Relaxed structures: ScNi

In ScNi, every Sc atom was replaced by Lu or Hf. Each began in the structure of ScNi, and the atoms and the lattice relaxed within its symmetry.

ScNi (Pm-3m), relaxed in vdW-DF2 (VASP):
{"group": "Pm-3m", "cell": {"a": 3.219}, "sites": [["Ni", "1b", 0.5, 0.5, 0.5], ["Sc", "1a", 0, 0, 0]]}

LuNi (Pm-3m), relaxed in r2SCAN (our DFT code):
{"group": "Pm-3m", "cell": {"a": 3.273}, "sites": [["Lu", "1a", 0, 0, 0], ["Ni", "1b", 0.5, 0.5, 0.5]]}

LuNi (Pm-3m), relaxed in PBEsol (our DFT code):
{"group": "Pm-3m", "cell": {"a": 3.249}, "sites": [["Lu", "1a", 0, 0, 0], ["Ni", "1b", 0.5, 0.5, 0.5]]}

LuNi (Pm-3m), relaxed in LDA (VASP):
{"group": "Pm-3m", "cell": {"a": 3.211}, "sites": [["Lu", "1a", 0, 0, 0], ["Ni", "1b", 0.5, 0.5, 0.5]]}

LuNi (Pm-3m), relaxed in vdW-DF2 (VASP):
{"group": "Pm-3m", "cell": {"a": 3.373}, "sites": [["Lu", "1a", 0, 0, 0], ["Ni", "1b", 0.5, 0.5, 0.5]]}

LuNi (Pm-3m), relaxed in r2SCAN+rVV10 (our DFT code):
{"group": "Pm-3m", "cell": {"a": 3.257}, "sites": [["Lu", "1a", 0, 0, 0], ["Ni", "1b", 0.5, 0.5, 0.5]]}

HfNi (Pm-3m), unstable to distortion according to a learned potential, relaxed in r2SCAN+rVV10 (our DFT code):
{"group": "Pm-3m", "cell": {"a": 3.149}, "sites": [["Hf", "1a", 0, 0, 0], ["Ni", "1b", 0.5, 0.5, 0.5]]}

LuNi (Pm-3m), held on the lattice of ScNi, spin-polarized, relaxed in r2SCAN (our DFT code):
{"group": "Pm-3m", "cell": {"a": 3.147}, "sites": [["Lu", "1a", 0, 0, 0], ["Ni", "1b", 0.5, 0.5, 0.5]]}

LuNi (Pm-3m), held on the lattice of ScNi, spin-polarized, relaxed in PBEsol (our DFT code):
{"group": "Pm-3m", "cell": {"a": 3.123}, "sites": [["Lu", "1a", 0, 0, 0], ["Ni", "1b", 0.5, 0.5, 0.5]]}

LuNi (Pm-3m), held on the lattice of ScNi, spin-polarized, relaxed in LDA (VASP):
{"group": "Pm-3m", "cell": {"a": 3.087}, "sites": [["Lu", "1a", 0, 0, 0], ["Ni", "1b", 0.5, 0.5, 0.5]]}

LuNi (Pm-3m), held on the lattice of ScNi, spin-polarized, relaxed in r2SCAN+rVV10 (our DFT code):
{"group": "Pm-3m", "cell": {"a": 3.136}, "sites": [["Lu", "1a", 0, 0, 0], ["Ni", "1b", 0.5, 0.5, 0.5]]}
